Relaxed structures: Ga2Al3N5

Films of Ga2Al3N5 were cut with (001) or (110) faces. Each has the bulk's composition, and bare surfaces. Indices refer to the conventional cell of the ordered crystal (I4/mmm). On the cubic axes of the simpler crystal in which Al and Ga aren't told apart, (001) is of the type {100} and (110) is of the type {100}. The in-plane lattice was held at the bulk's, and all atoms relaxed.

Ga2Al3N5 (I4/mmm), relaxed in optPBE-vdW (VASP):
{"group": "I4/mmm", "cell": {"a": 2.942, "c": 20.826}, "sites": [["Al", "2b", 0, 0, 0.5], ["Al", "4e", 0, 0, 0.2992], ["Ga", "4e", 0, 0, 0.1011], ["N", "2a", 0, 0, 0], ["N", "4e", 0, 0, 0.2022], ["N", "4e", 0, 0, 0.3992]]}

Ga2Al3N5 (I4/mmm), relaxed in LDA (CP2K):
{"group": "I4/mmm", "cell": {"a": 2.893, "c": 20.486}, "sites": [["Al", "2b", 0, 0, 0.5], ["Al", "4e", 0, 0, 0.2991], ["Ga", "4e", 0, 0, 0.1011], ["N", "2a", 0, 0, 0], ["N", "4e", 0, 0, 0.2021], ["N", "4e", 0, 0, 0.3992]]}

The (001) surface of Ga2Al3N5 (I4/mmm), 10.3 Å film, relaxed in HSE06 (our DFT code):
10
Lattice="2.9057 0 0 0 2.9057 0 0 0 21.3259" pbc="T T F"
N 1.453 1.453 6.481
Al 0 0 6.591
N 0 0 8.603
Ga 1.453 1.453 8.581
Al 0 0 10.663
N 1.453 1.453 10.663
N 0 0 12.723
Ga 1.453 1.453 12.745
Al 0 0 14.735
N 1.453 1.453 14.845

The (001) surface of Ga2Al3N5 (I4/mmm), 10.3 Å film, relaxed in PBEsol (our DFT code):
10
Lattice="2.9129 0 0 0 2.9129 0 0 0 21.3259" pbc="T T F"
N 1.456 1.456 6.464
Al 0 0 6.575
N 0 0 8.596
Ga 1.456 1.456 8.574
Al 0 0 10.663
N 1.456 1.456 10.663
N 0 0 12.73
Ga 1.456 1.456 12.752
Al 0 0 14.751
N 1.456 1.456 14.862

The (001) surface of Ga2Al3N5 (I4/mmm), 10.3 Å film, relaxed in r2SCAN (our DFT code):
10
Lattice="2.909 0 0 0 2.909 0 0 0 21.3259" pbc="T T F"
N 1.455 1.455 6.472
Al 0 0 6.578
N 0 0 8.597
Ga 1.455 1.455 8.577
Al 0 0 10.663
N 1.455 1.455 10.663
N 0 0 12.729
Ga 1.455 1.455 12.749
Al 0 0 14.748
N 1.455 1.455 14.854

The (001) surface of Ga2Al3N5 (I4/mmm), 10.3 Å film, relaxed in optPBE-vdW (VASP):
10
Lattice="2.942 0 0 0 2.942 0 0 0 21.3259" pbc="T T F"
N 1.471 1.471 6.418
Al 0 0 6.527
N 0 0 8.571
Ga 1.471 1.471 8.55
Al 0 0 10.663
N 1.471 1.471 10.663
N 0 0 12.755
Ga 1.471 1.471 12.775
Al 0 0 14.799
N 1.471 1.471 14.907

The (001) surface of Ga2Al3N5 (I4/mmm), 10.3 Å film, relaxed in LDA (CP2K):
10
Lattice="2.8931 0 0 0 2.8931 0 0 0 21.3259" pbc="T T F"
N 1.447 1.447 6.49
Al 0 0 6.592
N 0 0 8.605
Ga 1.447 1.447 8.585
Al 0 0 10.663
N 1.447 1.447 10.663
N 0 0 12.721
Ga 1.447 1.447 12.74
Al 0 0 14.734
N 1.447 1.447 14.836

The (110) surface of Ga2Al3N5 (I4/mmm), 8.2 Å film, relaxed in HSE06 (our DFT code):
40
Lattice="4.1092 0 0 -2.0546 10.2836 0 0 0 19.1792" pbc="T T F"
N 0 2.074 6.421
N 2.055 8.21 6.421
N 2.055 0 6.522
Ga 2.055 2.082 6.477
N 2.055 4.156 6.532
N 0 6.128 6.532
Ga 0 8.201 6.477
Al 0 0 6.596
Al 0 4.138 6.611
Al 2.055 6.146 6.611
Ga 0 2.069 8.536
Ga 2.055 8.214 8.536
N 0 0 8.575
Al 2.055 0 8.558
N 2.055 2.065 8.557
N 0 4.146 8.587
Al 2.055 4.111 8.574
N 2.055 6.138 8.587
Al 0 6.173 8.574
N 0 8.219 8.557
Al 0 0 10.622
N 2.055 0 10.604
N 0 2.065 10.622
Ga 2.055 2.069 10.643
Al 0 4.111 10.606
N 2.055 4.146 10.592
N 0 6.138 10.592
Al 2.055 6.173 10.606
Ga 0 8.214 10.643
N 2.055 8.219 10.622
Al 2.055 0 12.584
Al 2.055 4.138 12.568
N 0 4.156 12.647
Al 0 6.146 12.568
N 2.055 6.128 12.647
N 0 0 12.658
Ga 0 2.082 12.702
Ga 2.055 8.201 12.702
N 2.055 2.074 12.758
N 0 8.21 12.758

The (110) surface of Ga2Al3N5 (I4/mmm), 8.2 Å film, relaxed in PBEsol (our DFT code):
40
Lattice="4.1195 0 0 -2.0597 10.3112 0 0 0 19.1792" pbc="T T F"
N 0 2.078 6.41
N 2.06 8.233 6.41
N 2.06 0 6.513
Ga 2.06 2.088 6.461
N 2.06 4.166 6.523
N 0 6.145 6.523
Ga 0 8.223 6.461
Al 0 0 6.584
Al 0 4.145 6.597
Al 2.06 6.166 6.597
Ga 0 2.075 8.53
Ga 2.06 8.237 8.53
N 0 0 8.572
Al 2.06 0 8.556
N 2.06 2.07 8.553
Al 2.06 4.118 8.571
N 0 4.158 8.583
Al 0 6.193 8.571
N 2.06 6.153 8.583
N 0 8.241 8.553
Al 0 0 10.623
N 2.06 0 10.607
N 0 2.07 10.627
Ga 2.06 2.075 10.649
Al 0 4.118 10.609
N 2.06 4.158 10.596
N 0 6.153 10.596
Al 2.06 6.193 10.609
Ga 0 8.237 10.649
N 2.06 8.241 10.627
Al 2.06 0 12.595
Al 2.06 4.145 12.582
Al 0 6.166 12.582
N 0 0 12.666
Ga 0 2.088 12.718
N 0 4.166 12.656
N 2.06 6.145 12.656
Ga 2.06 8.223 12.718
N 2.06 2.078 12.769
N 0 8.233 12.769

The (110) surface of Ga2Al3N5 (I4/mmm), 8.2 Å film, relaxed in r2SCAN (our DFT code):
40
Lattice="4.114 0 0 -2.057 10.2987 0 0 0 19.1792" pbc="T T F"
N 0 2.077 6.416
N 2.057 8.222 6.416
N 2.057 0 6.519
Ga 2.057 2.086 6.465
N 2.057 4.162 6.53
N 0 6.137 6.53
Ga 0 8.213 6.465
Al 0 0 6.586
Al 0 4.143 6.602
Al 2.057 6.156 6.602
Ga 0 2.072 8.535
Ga 2.057 8.227 8.535
N 0 0 8.572
Al 2.057 0 8.556
N 2.057 2.068 8.554
Al 2.057 4.115 8.572
N 0 4.152 8.584
N 2.057 6.146 8.584
Al 0 6.183 8.572
N 0 8.231 8.554
Al 0 0 10.623
N 2.057 0 10.607
N 0 2.068 10.625
Ga 2.057 2.072 10.645
Al 0 4.115 10.607
N 2.057 4.152 10.595
N 0 6.146 10.595
Al 2.057 6.183 10.607
Ga 0 8.227 10.645
N 2.057 8.231 10.625
Al 2.057 0 12.593
Al 2.057 4.143 12.577
N 0 4.162 12.649
N 2.057 6.137 12.649
Al 0 6.156 12.577
N 0 0 12.661
Ga 0 2.086 12.714
Ga 2.057 8.213 12.714
N 2.057 2.077 12.763
N 0 8.222 12.763

The (110) surface of Ga2Al3N5 (I4/mmm), 8.2 Å film, relaxed in optPBE-vdW (VASP):
40
Lattice="4.1606 0 0 -2.0803 10.4128 0 0 0 19.1792" pbc="T T F"
N 0 2.102 6.371
Ga 2.08 2.114 6.403
Ga 0 8.299 6.403
N 2.08 8.31 6.371
N 2.08 0 6.494
N 2.08 4.216 6.506
N 0 6.196 6.506
Al 0 0 6.559
Al 0 4.191 6.575
Al 2.08 6.222 6.575
Al 2.08 0 8.546
Ga 0 2.097 8.52
N 2.08 2.092 8.538
N 0 8.321 8.538
Ga 2.08 8.316 8.52
N 0 0 8.562
N 0 4.203 8.575
Al 2.08 4.157 8.565
N 2.08 6.21 8.575
Al 0 6.256 8.565
Al 0 0 10.633
N 2.08 0 10.617
N 0 2.092 10.641
Al 0 4.157 10.614
N 2.08 4.203 10.604
N 0 6.21 10.604
Al 2.08 6.256 10.614
N 2.08 8.321 10.641
Ga 2.08 2.097 10.66
Ga 0 8.316 10.66
Al 2.08 0 12.62
Al 2.08 4.191 12.604
Al 0 6.222 12.604
N 0 0 12.685
N 0 4.216 12.673
N 2.08 6.196 12.673
Ga 0 2.114 12.777
N 2.08 2.102 12.808
N 0 8.31 12.808
Ga 2.08 8.299 12.777

The (110) surface of Ga2Al3N5 (I4/mmm), 8.2 Å film, relaxed in LDA (CP2K):
40
Lattice="4.0915 0 0 -2.0458 10.2429 0 0 0 19.1792" pbc="T T F"
N 0 2.068 6.434
N 2.046 8.175 6.434
N 2.046 0 6.545
Ga 2.046 2.078 6.471
Ga 0 8.165 6.471
Al 0 0 6.606
Al 0 4.122 6.623
N 2.046 4.143 6.558
N 0 6.1 6.558
Al 2.046 6.121 6.623
Ga 0 2.063 8.538
Ga 2.046 8.18 8.538
N 0 0 8.58
Al 2.046 0 8.564
N 2.046 2.058 8.556
N 0 4.134 8.593
Al 2.046 4.094 8.581
Al 0 6.149 8.581
N 2.046 6.109 8.593
N 0 8.185 8.556
Al 0 0 10.615
N 2.046 0 10.599
N 0 2.058 10.623
Ga 2.046 2.063 10.641
Al 0 4.094 10.599
N 2.046 4.134 10.587
N 0 6.109 10.587
Al 2.046 6.149 10.599
Ga 0 8.18 10.641
N 2.046 8.185 10.623
N 0 0 12.634
Al 2.046 0 12.574
N 0 4.143 12.621
Al 2.046 4.122 12.556
Al 0 6.121 12.556
N 2.046 6.1 12.621
Ga 0 2.078 12.708
N 2.046 2.068 12.745
N 0 8.175 12.745
Ga 2.046 8.165 12.708
